Relaxed structures: FePtSb

Hydrostatic pressure was applied to FePtSb. The atoms and the lattice relaxed at each pressure.

FePtSb (P-62m), at 2 GPa, spin-polarized, relaxed in PBE (VASP):
{"group": "P-62m", "cell": {"a": 7.619, "c": 3.005}, "sites": [["Fe", "3f", 0, 0.641, 0], ["Pt", "3g", 0, 0.3082, 0.5], ["Sb", "1a", 0, 0, 0], ["Sb", "2d", "1/3", "2/3", 0.5]]}

FePtSb (P-62m), at 4 GPa, spin-polarized, relaxed in PBE (VASP):
{"group": "P-62m", "cell": {"a": 7.58, "c": 2.988}, "sites": [["Fe", "3f", 0, 0.6399, 0], ["Pt", "3g", 0, 0.3072, 0.5], ["Sb", "1a", 0, 0, 0], ["Sb", "2d", "1/3", "2/3", 0.5]]}

FePtSb (P-62m), at 6 GPa, spin-polarized, relaxed in PBE (VASP) (doubtful):
{"group": "P-62m", "cell": {"a": 7.538, "c": 2.973}, "sites": [["Fe", "3f", 0, 0.6385, 0], ["Pt", "3g", 0, 0.3061, 0.5], ["Sb", "1a", 0, 0, 0], ["Sb", "2d", "1/3", "2/3", 0.5]]}
